Computed properties of RbPBr6 (C2/m)

RbPBr6 was built from RbPCl6 (C2/m) by replacing Cl by Br.

PBEsol: plane-wave DFT (our DFT code), gave the structure
HSE06: hybrid DFT (our DFT code), relaxed for itself
PET-MAD-S 1.6: machine-learned potential, relaxed for itself

Computing times, on virtual CPUs of a shared AMD EPYC server
Method | k-points | One run
PBEsol (our DFT code) | 7×7×6 | 66 s on 1 CPU
r2SCAN (our DFT code) | 7×7×6 | 47 s on 1 CPU
HSE06 (our DFT code) | 7×7×6 | 73 s on 8 CPUs
HSE12 (our DFT code) | 7×7×6 | 66 s on 8 CPUs
HSE06 (VASP) | 6×6×6 | not given
PET-MAD-S 1.6 | n/a | under 1 s on 1 CPU
One run is the wall time to compute the 8-atom cell from scratch, at fixed geometry with those k-points, plus any analysis of its bands, orbitals and charges, which differs between methods. HSE06 (VASP) takes its exact exchange from every second k-point along each axis.

The formation energy's elemental references include the Br2 molecule and orthorhombic P.

Band gap (eV): PBEsol gives 0.24, HSE06 gives 1.57
Formation energy (eV/atom): PBEsol gives −0.756, HSE06 gives −0.685, PET-MAD-S 1.6 gives −0.811
Volume per atom (Å³): PBEsol gives 33.51, HSE06 gives 37.51, PET-MAD-S 1.6 gives 34.22
Bulk modulus (GPa): PBEsol gives 9, PET-MAD-S 1.6 gives 11
Harmonic-mean electron mass (m_e): HSE06 gives 0.687
Harmonic-mean hole mass (m_e): HSE06 gives 1.07

Local-orbital LDA in the program CP2K disagrees on the volume per atom, giving 30.54 Å³. The hybrid HSE12 in our DFT code disagrees on the band gap, giving 1.97 eV.

At 0 K, PBEsol finds no imaginary vibration at the zone centre, though local-orbital LDA in the program CP2K finds a vibration that is very soft or unstable.

data_RbPBr6
_symmetry_space_group_name_H-M 'C2/m'
_symmetry_Int_Tables_number 12
_cell_length_a 10.752
_cell_length_b 7.741
_cell_length_c 7.962
_cell_angle_alpha 90
_cell_angle_beta 125.98
_cell_angle_gamma 90
loop_
_atom_site_label
_atom_site_fract_x
_atom_site_fract_y
_atom_site_fract_z
P1 0 0.5 0.5
Br1 0.3109 0 0.559
Br2 0.3613 0.2156 0.2411
Rb1 0 0 0

P has 6 Br at 2.34 to 2.38 Å.